Crystal record: InGaB4As6 (Cm)

This crystal was modelled from GaB2P3 (Imm2; itself made from BP by substitution) by replacing P by As, then replacing 50% of the Ga by In in an ordered pattern.

Method
The geometry is from r2SCAN (VASP, 520 eV cutoff) under symmetry constraints. Single-point runs followed with the hybrid HSE06 (VASP). Values from PBEsol (VASP) follow a separate relaxation.

Computing times, on virtual CPUs of a shared Intel Xeon server
Method | k-points | One run
r2SCAN (VASP) | 6×6×5 | 3.6 min on 4 CPUs
PBEsol (VASP) | 6×6×5 | 2.7 min on 2 CPUs
SCAN+rVV10 (VASP) | 6×6×5 | 4.7 min on 4 CPUs
SCAN (VASP) | 6×6×5 | 7.5 min on 2 CPUs
r2SCAN0 (VASP) | 4×4×3 | 11 min on 16 CPUs
HSE06 (VASP) | 4×4×3 | 20 min on 16 CPUs
One run is the wall time to compute the 12-atom cell from scratch, at fixed geometry with those k-points, plus any analysis of its bands, orbitals and charges, which differs between methods.

Structure
The crystal is monoclinic (Cm). Its primitive cell in extended XYZ format, in Å:
12
Lattice="1.7971 -5.4441 2.6144 -1.7971 -5.4441 -2.6144 3.593 0 -5.228" pbc="T T T"
B 3.593 -7.304 -5.208
B 1.796 -1.888 -2.607
B 1.796 -9 -2.607
B 3.593 -3.584 -5.208
As 3.538 -5.444 -4.271
As 0.055 -5.444 -4.28
As 1.785 -7.444 -1.184
As 3.605 -2.109 -3.734
As 1.785 -3.444 -1.184
As 3.605 -8.779 -3.734
In 1.799 -5.444 -7.791
Ga 1.794 -5.444 -2.63

Properties
Property | r2SCAN | HSE06 | PBEsol
Band gap (eV) | 0.55 | 0.95 | 0.18
Formation energy (eV/atom) | −0.028 | n/a | 0.062
Volume per atom (Å³) | 17.05 | n/a | 16.87
Bulk modulus (GPa) | 105 | n/a | 104

In r2SCAN the gap is indirect; the valence edge is mainly As p. r2SCAN0 typically makes a semiconductor's gap 0.7 eV too wide. The hybrid r2SCAN0 in the program VASP disagrees on the band gap, giving 1.72 eV.

Stability
At 0 K, PBEsol finds no imaginary vibration at the zone centre. Its r2SCAN energy of mixing from GaB2As3 and InB2As3 in the Imm2 structure is +11 meV/atom.